Relaxed structures: ZrTi4Se10

One point defect at a time was put into ZrTi4Se10: Ti vacancy (site 1 of 2); Se vacancy (site 2 of 5); Se interstitial. The perfect cell has 45 atoms. Its lattice was held, and the atoms relaxed.

A neutral Ti vacancy (site 1 of 2) in ZrTi4Se10 (P-3m1), 45-atom cell, relaxed in r2SCAN+D3(BJ):
{"group": "P31m", "cell": {"a": 6.219, "c": 30.236}, "sites": [["Se", "3c", 0, 0.3267, 0.6581], ["Se", "3c", 0, 0.3329, 0.4502], ["Se", "3c", 0, "1/3", 0.0472], ["Se", "3c", 0, 0.3333, 0.2488], ["Se", "3c", 0, 0.3345, 0.8461], ["Se", "3c", 0, 0.666, 0.5599], ["Se", "3c", 0, 0.6667, 0.1466], ["Se", "3c", 0, 0.6667, 0.3483], ["Se", "3c", 0, 0.6673, 0.9455], ["Se", "3c", 0, 0.6722, 0.7495], ["Ti", "1a", 0, 0, 0.0969], ["Ti", "1a", 0, 0, 0.2985], ["Ti", "1a", 0, 0, 0.8956], ["Ti", "2b", "1/3", "2/3", 0.0969], ["Ti", "2b", "1/3", "2/3", 0.2985], ["Ti", "2b", "1/3", "2/3", 0.7035], ["Ti", "2b", "1/3", "2/3", 0.896], ["Zr", "1a", 0, 0, 0.5052], ["Zr", "2b", "1/3", "2/3", 0.505]]}

A neutral Ti vacancy (site 1 of 2) in ZrTi4Se10 (P-3m1), 45-atom cell, relaxed in rVV10:
{"group": "P31m", "cell": {"a": 6.29, "c": 30.332}, "sites": [["Se", "3c", 0, 0.3275, 0.6568], ["Se", "3c", 0, 0.3329, 0.4486], ["Se", "3c", 0, 0.3333, 0.0467], ["Se", "3c", 0, 0.3333, 0.2478], ["Se", "3c", 0, 0.3347, 0.8462], ["Se", "3c", 0, 0.6659, 0.5599], ["Se", "3c", 0, 0.6667, 0.1478], ["Se", "3c", 0, 0.6667, 0.3488], ["Se", "3c", 0, 0.6674, 0.9471], ["Se", "3c", 0, 0.6712, 0.7505], ["Ti", "1a", 0, 0, 0.0973], ["Ti", "1a", 0, 0, 0.2983], ["Ti", "1a", 0, 0, 0.8965], ["Ti", "2b", "1/3", "2/3", 0.0973], ["Ti", "2b", "1/3", "2/3", 0.2983], ["Ti", "2b", "1/3", "2/3", 0.7033], ["Ti", "2b", "1/3", "2/3", 0.8969], ["Zr", "1a", 0, 0, 0.5044], ["Zr", "2b", "1/3", "2/3", 0.5042]]}

A neutral Se vacancy (site 2 of 5) in ZrTi4Se10 (P-3m1), 45-atom cell, relaxed in r2SCAN+D3(BJ):
{"group": "P31m", "cell": {"a": 6.219, "c": 30.236}, "sites": [["Se", "1a", 0, 0, 0.1488], ["Se", "1a", 0, 0, 0.3466], ["Se", "1a", 0, 0, 0.5546], ["Se", "1a", 0, 0, 0.7521], ["Se", "2b", "1/3", "2/3", 0.1489], ["Se", "2b", "1/3", "2/3", 0.3466], ["Se", "2b", "1/3", "2/3", 0.5546], ["Se", "2b", "1/3", "2/3", 0.7526], ["Se", "2b", "1/3", "2/3", 0.9517], ["Se", "3c", 0, 0.6667, 0.4453], ["Se", "3c", 0, 0.6667, 0.2475], ["Se", "3c", 0, 0.6668, 0.6533], ["Se", "3c", 0, 0.6673, 0.0497], ["Se", "3c", 0, 0.697, 0.8525], ["Ti", "3c", 0, 0.3333, 0.297], ["Ti", "3c", 0, 0.3335, 0.0996], ["Ti", "3c", 0, 0.334, 0.7026], ["Ti", "3c", 0, 0.3889, 0.8985], ["Zr", "3c", 0, 0.3333, 0.4999]]}

A neutral Se vacancy (site 2 of 5) in ZrTi4Se10 (P-3m1), 45-atom cell, relaxed in rVV10:
{"group": "P31m", "cell": {"a": 6.29, "c": 30.332}, "sites": [["Se", "1a", 0, 0, 0.1495], ["Se", "1a", 0, 0, 0.3474], ["Se", "1a", 0, 0, 0.5554], ["Se", "1a", 0, 0, 0.7528], ["Se", "2b", "1/3", "2/3", 0.1496], ["Se", "2b", "1/3", "2/3", 0.3474], ["Se", "2b", "1/3", "2/3", 0.5554], ["Se", "2b", "1/3", "2/3", 0.7535], ["Se", "2b", "1/3", "2/3", 0.9528], ["Se", "3c", 0, 0.6667, 0.4444], ["Se", "3c", 0, 0.6667, 0.2467], ["Se", "3c", 0, 0.6668, 0.6525], ["Se", "3c", 0, 0.6675, 0.0487], ["Se", "3c", 0, 0.6967, 0.852], ["Ti", "3c", 0, 0.3333, 0.2971], ["Ti", "3c", 0, 0.3336, 0.0995], ["Ti", "3c", 0, 0.3341, 0.7026], ["Ti", "3c", 0, 0.3898, 0.8988], ["Zr", "3c", 0, 0.3333, 0.4999]]}

A neutral Se interstitial in ZrTi4Se10 (P-3m1), 45-atom cell, relaxed in r2SCAN+D3(BJ):
46
Lattice="5.3857 -3.1094 0 -5.3857 -3.1094 0 0 0 -30.236" pbc="T T T"
Se -3.598 -2.241 -28.928
Se -0.007 -2.241 -28.928
Se 3.584 -2.241 -28.928
Ti -1.803 -3.281 -27.439
Ti 1.79 -3.281 -27.439
Ti -0.007 -0.171 -27.442
Se -0.007 -4.317 -25.954
Se -1.799 -1.218 -25.951
Se 1.786 -1.218 -25.951
Se -3.754 -2.442 -23.14
Se 3.74 -2.442 -23.14
Se -0.007 -2.384 -22.947
Ti -2.012 -3.411 -21.798
Ti 1.999 -3.411 -21.798
Ti -0.007 -0.32 -21.25
Se -0.007 -4.087 -20.288
Se -2.035 -1.509 -20.125
Se 2.021 -1.509 -20.125
Se -0.007 -5.86 -18.829
Se -1.817 -4.839 -16.377
Se 1.804 -4.839 -16.377
Se -0.007 -1.742 -16.409
Zr -0.007 -5.885 -14.733
Zr -1.806 -2.78 -14.737
Zr 1.793 -2.78 -14.737
Se -3.603 -3.814 -13.093
Se -0.007 -3.809 -13.097
Se 3.589 -3.814 -13.093
Se -1.802 -5.008 -10.268
Se 1.788 -5.008 -10.268
Se -0.007 -1.899 -10.268
Ti -0.007 -6.05 -8.78
Ti -1.802 -2.941 -8.78
Ti 1.789 -2.941 -8.78
Se -3.597 -3.983 -7.292
Se -0.007 -3.983 -7.292
Se 3.584 -3.983 -7.292
Se 1.789 -5.178 -4.48
Se -0.007 -2.069 -4.48
Se 3.584 -2.069 -4.48
Ti -1.802 -3.111 -2.992
Ti 1.789 -3.111 -2.992
Ti 5.379 -3.111 -2.992
Se -0.007 -4.153 -1.504
Se -1.802 -1.043 -1.504
Se 1.789 -1.043 -1.504

A neutral Se interstitial in ZrTi4Se10 (P-3m1), 45-atom cell, relaxed in rVV10:
46
Lattice="5.4474 -3.145 0 -5.4474 -3.145 0 0 0 -30.3319" pbc="T T T"
Se -3.638 -2.255 -29.04
Se -0.007 -2.256 -29.04
Se 3.624 -2.255 -29.04
Ti -1.825 -3.311 -27.52
Ti 1.811 -3.311 -27.52
Ti -0.007 -0.165 -27.527
Se -0.007 -4.357 -26.01
Se -1.818 -1.222 -26.006
Se 1.805 -1.222 -26.006
Se -3.792 -2.455 -23.224
Se 3.778 -2.455 -23.224
Se -0.007 -2.397 -23.039
Ti -2.032 -3.437 -21.853
Ti 2.018 -3.437 -21.853
Ti -0.007 -0.307 -21.321
Se -0.007 -4.097 -20.286
Se -2.07 -1.518 -20.148
Se 2.056 -1.518 -20.148
Se -0.007 -5.975 -18.857
Se -1.842 -4.911 -16.468
Se 1.829 -4.911 -16.468
Se -0.007 -1.786 -16.5
Zr -0.007 -5.97 -14.793
Zr -1.828 -2.83 -14.797
Zr 1.815 -2.83 -14.797
Se -3.645 -3.876 -13.123
Se -0.007 -3.871 -13.128
Se 3.631 -3.876 -13.123
Se -1.822 -5.07 -10.33
Se 1.809 -5.07 -10.33
Se -0.007 -1.925 -10.329
Ti -0.007 -6.126 -8.816
Ti -1.823 -2.981 -8.816
Ti 1.809 -2.981 -8.816
Se -3.638 -4.033 -7.298
Se -0.007 -4.033 -7.298
Se 3.625 -4.033 -7.298
Se -1.822 -5.234 -4.518
Se 1.809 -5.234 -4.518
Se -0.007 -2.089 -4.518
Ti -1.823 -3.144 -3.003
Ti 1.809 -3.144 -3.003
Ti 5.441 -3.144 -3.003
Se -0.007 -4.197 -1.487
Se -1.822 -1.052 -1.487
Se 1.809 -1.052 -1.487
